Relaxed structures: SnGe

Shear strain was applied to SnGe between [010] and [100]. The strain is the decrease of the right angle between them, in hundredths of a radian. Only the atoms relaxed in the strained cells.

SnGe (Imm2), relaxed in SOGGA (VASP):
{"group": "Imm2", "cell": {"a": 4.303, "b": 14.063, "c": 7.446}, "sites": [["Ge", "4d", 0, 0.3393, 0.3452], ["Ge", "4d", 0, 0.4101, 0.6487], ["Sn", "4d", 0, 0.0983, 0.6837], ["Sn", "4d", 0, 0.1512, 0.3225]]}

SnGe (Imm2), +1.12% shear strain between [010] and [100], relaxed in r2SCAN (our DFT code):
{"group": "C2", "cell": {"a": 14.807, "b": 7.492, "c": 4.33, "beta": 106.36}, "sites": [["Ge", "4c", 0.0899, 0.1499, 0.5905], ["Ge", "4c", 0.1594, 0.8449, 0.6577], ["Sn", "4c", 0.0978, 0.6827, 0.0979], ["Sn", "4c", 0.1529, 0.3225, 0.1523]]}

SnGe (Imm2), +1.12% shear strain between [010] and [100], relaxed in PBEsol (our DFT code):
{"group": "C2", "cell": {"a": 14.736, "b": 7.48, "c": 4.323, "beta": 106.42}, "sites": [["Ge", "4c", 0.09, 0.1491, 0.5907], ["Ge", "4c", 0.1603, 0.845, 0.6587], ["Sn", "4c", 0.0981, 0.6833, 0.0984], ["Sn", "4c", 0.1516, 0.3226, 0.1511]]}

SnGe (Imm2), +2.25% shear strain between [010] and [100], relaxed in r2SCAN (our DFT code):
{"group": "C2", "cell": {"a": 14.76, "b": 7.492, "c": 4.33, "beta": 105.76}, "sites": [["Ge", "4c", 0.0899, 0.1499, 0.5912], ["Ge", "4c", 0.1594, 0.8449, 0.6561], ["Sn", "4c", 0.0978, 0.6827, 0.098], ["Sn", "4c", 0.1529, 0.3225, 0.1519]]}

SnGe (Imm2), +2.25% shear strain between [010] and [100], relaxed in PBEsol (our DFT code):
{"group": "C2", "cell": {"a": 14.689, "b": 7.48, "c": 4.323, "beta": 105.82}, "sites": [["Ge", "4c", 0.09, 0.1491, 0.5916], ["Ge", "4c", 0.1603, 0.845, 0.6572], ["Sn", "4c", 0.0981, 0.6833, 0.0987], ["Sn", "4c", 0.1516, 0.3226, 0.1507]]}

SnGe (Imm2), +3.38% shear strain between [010] and [100], relaxed in r2SCAN (our DFT code):
{"group": "C2", "cell": {"a": 14.714, "b": 7.492, "c": 4.33, "beta": 105.17}, "sites": [["Ge", "4c", 0.0899, 0.1498, 0.5921], ["Ge", "4c", 0.1595, 0.845, 0.6548], ["Sn", "4c", 0.0978, 0.6827, 0.0985], ["Sn", "4c", 0.1528, 0.3225, 0.1516]]}

SnGe (Imm2), +3.38% shear strain between [010] and [100], relaxed in PBEsol (our DFT code):
{"group": "C2", "cell": {"a": 14.643, "b": 7.48, "c": 4.323, "beta": 105.23}, "sites": [["Ge", "4c", 0.0899, 0.1491, 0.5924], ["Ge", "4c", 0.1604, 0.845, 0.6557], ["Sn", "4c", 0.0981, 0.6833, 0.099], ["Sn", "4c", 0.1516, 0.3226, 0.1504]]}

SnGe (Imm2), +3.38% shear strain between [010] and [100], relaxed in SOGGA (VASP):
{"group": "C2", "cell": {"a": 14.568, "b": 7.445, "c": 4.304, "beta": 105.24}, "sites": [["Ge", "4c", 0.0899, 0.1488, 0.592], ["Ge", "4c", 0.1606, 0.8452, 0.6555], ["Sn", "4c", 0.0983, 0.6836, 0.0989], ["Sn", "4c", 0.1513, 0.3225, 0.1496]]}
